Relaxed structures: Sc3YAl2N6

In Sc3YAl2N6, one Al atom in 6 (6-fold site) was replaced by Mg, Cd or Sn. All runs used one cell of 36 atoms, in which the atoms and the lattice relaxed.

Mg substituting for Al (6-fold site) in Sc3YAl2N6 (C2), 1 in 6, relaxed in PBE:
36
Lattice="0.9887 -4.8291 5.2032 0.9887 4.8291 5.2032 -7.1627 0 5.0705" pbc="T T T"
N -1.658 -0.005 1.194
Sc -0.88 1.598 2.6
N 0.04 -3.059 3.838
N -2.561 -1.6 3.878
N 0.082 3.172 3.934
N -0.121 -0.019 3.96
Al -1.728 -0.27 5.159
Al -7.093 -0.064 5.175
Sc 0.969 1.645 5.212
Sc -1.728 3.191 5.159
N -0.896 -1.6 6.439
N -3.336 -0.019 6.358
N -3.539 3.172 6.384
N -3.497 -3.059 6.48
N -0.758 1.771 6.55
Al -2.592 -1.644 7.736
Y -5.31 0.014 7.694
Sc -2.577 1.598 7.718
Y 0.143 -0.001 7.794
Al 0.124 3.185 7.785
N -1.71 -3.058 8.971
N -4.292 -1.592 9.024
N -4.511 -4.807 9.11
N -1.798 -0.005 9.124
N -4.298 1.57 9.104
Al -3.526 -0.064 10.213
Sc -3.438 -3.185 10.309
Sc -6.17 -1.653 10.274
Sc -3.461 3.176 10.318
Sc -0.74 1.6 10.362
N -5.332 -3.259 11.487
N -5.12 0.022 11.482
N -5.339 3.237 11.568
Mg -4.321 -1.587 12.897
Y -1.623 -0.001 12.93
Sc -4.321 1.602 12.897

Cd substituting for Al (6-fold site) in Sc3YAl2N6 (C2), 1 in 6, spin-polarized, relaxed in PBE:
36
Lattice="1.0002 -4.8573 5.2394 1.0002 4.8573 5.2394 -7.1645 0 5.0902" pbc="T T T"
N -1.678 0.002 1.205
Sc -0.898 1.582 2.61
N 0.035 -3.053 3.842
N -2.567 -1.604 3.903
N -0.119 -0.001 3.986
N 0.054 3.217 4.022
Sc 0.988 -1.674 5.226
Al -1.721 -0.291 5.19
Al -7.094 -0.088 5.234
Sc -1.721 3.212 5.19
Sc 0.98 1.652 5.257
N -3.324 -0.001 6.393
N -3.478 -3.053 6.537
N -0.876 -1.604 6.477
N -0.741 1.792 6.606
Sc -5.304 -3.227 7.735
Y -5.304 0.014 7.735
Cd -5.304 3.238 7.735
Al -2.573 -1.669 7.777
Y 0.164 0.004 7.836
Sc -2.545 1.582 7.769
Al 0.131 3.188 7.842
N -1.702 -3.065 9.013
N -4.288 -1.599 9.073
N -4.488 -4.787 9.215
N -1.764 0.002 9.175
N -4.244 1.525 9.198
Al -3.513 -0.088 10.236
Sc -3.423 -3.205 10.362
Sc -0.721 1.601 10.429
Sc -3.43 3.183 10.393
N -5.363 -3.332 11.511
N -5.119 0.071 11.494
N -2.497 -1.64 11.597
N -5.319 3.258 11.635
Y -1.606 0.004 13.022

Sn substituting for Al (6-fold site) in Sc3YAl2N6 (C2), 1 in 6, relaxed in PBE:
36
Lattice="0.9954 -4.8492 5.2075 0.9954 4.8492 5.2075 -7.1742 0 5.0676" pbc="T T T"
N -1.641 -0.01 1.204
Sc -0.899 1.582 2.586
N 0.041 -3.081 3.843
N -2.557 -1.606 3.87
N -0.111 -0.01 3.978
N 0.129 3.248 3.97
Sc -4.412 -1.664 5.144
Sc -1.728 -3.231 5.161
Sc 0.956 -1.664 5.177
Al -1.728 -0.268 5.161
Sc 0.972 1.622 5.243
Sc -1.728 3.194 5.161
N -3.344 -0.01 6.344
N -3.497 -3.081 6.479
N -0.898 -1.606 6.452
N -0.769 1.775 6.539
Y -2.573 -4.826 7.733
Sc -5.315 -3.184 7.695
Al -2.584 -1.655 7.728
Y -5.315 0.001 7.695
Sc -2.556 1.582 7.735
Y 0.112 0.023 7.796
Al 0.123 3.194 7.801
N -1.691 -3.075 8.991
N -4.286 -1.602 9.018
N -4.343 1.65 9.049
N -4.549 -4.842 9.114
N -1.815 -0.01 9.117
Al -3.476 -0.161 10.223
Sc -3.432 -3.227 10.286
Al -6.158 4.688 10.374
N -5.292 -3.199 11.548
N -5.086 0.007 11.483
N -2.589 -1.601 11.559
N -5.348 3.247 11.579
Sn -4.32 -1.598 12.902
